Relaxed structures: HfZr3O8

The amount of F in HfZr3O8 was varied, by putting it in place of one O atom (site 6 of 6) in cells of 24 and 12 atoms. In each cell the atoms and the lattice relaxed.

HfZr3O8 (Pmm2), relaxed in PBE (GPAW):
{"group": "Pmm2", "cell": {"a": 3.61, "b": 7.219, "c": 5.256}, "sites": [["Hf", "1a", 0, 0, 0.0016], ["O", "1c", 0.5, 0, 0.1961], ["O", "1c", 0.5, 0, 0.6972], ["O", "1d", 0.5, 0.5, 0.1924], ["O", "1d", 0.5, 0.5, 0.6918], ["O", "2g", 0, 0.2482, 0.3055], ["O", "2g", 0, 0.25, 0.8057], ["Zr", "1b", 0, 0.5, 0.9985], ["Zr", "2h", 0.5, 0.2492, 0.5]]}

F substituting for O (site 6 of 6) in HfZr3O8 (Pmm2), 6.25% F, spin-polarized, relaxed in PBE (GPAW):
24
Lattice="-3.5998 0 5.224 3.5998 0 5.224 0 7.304 0" pbc="T T T"
Hf 0.012 0 0.035
O 0.028 1.854 1.558
O 0.028 5.45 1.558
Zr -1.8 1.82 2.621
Zr -1.8 5.484 2.621
Zr 1.8 1.729 2.654
Zr 1.8 5.575 2.654
O -1.8 3.652 3.637
O 1.8 3.652 3.591
O -1.8 0 3.712
O 1.8 0 3.747
O 0.009 1.8 4.18
O 0.009 5.504 4.18
Zr 0.115 3.652 5.106
Zr 3.484 3.652 5.106
Hf -0.012 0 5.259
F -1.8 3.652 6.183
O 1.8 0 6.312
O 1.8 3.652 6.263
O -1.8 0 6.352
O -0.028 1.854 6.782
O -0.028 5.45 6.782
O -0.009 1.8 9.404
O -0.009 5.504 9.404

F substituting for O (site 6 of 6) in HfZr3O8 (Pmm2), 12.5% F, relaxed in PBE (GPAW):
12
Lattice="-3.594 0 0 0 0 -5.2127 0 -7.2852 0" pbc="T T T"
Hf 0 0 -5.099
F -1.797 -3.643 -4.268
O -1.797 0 -3.982
O 0 -5.341 -3.77
O 0 -1.944 -3.77
Zr -1.797 -5.626 -2.545
Zr -1.797 -1.659 -2.545
O -1.797 -3.643 -1.583
O -1.797 0 -1.256
O 0 -5.5 -1.118
O 0 -1.785 -1.118
Zr 0 -3.643 -0.221
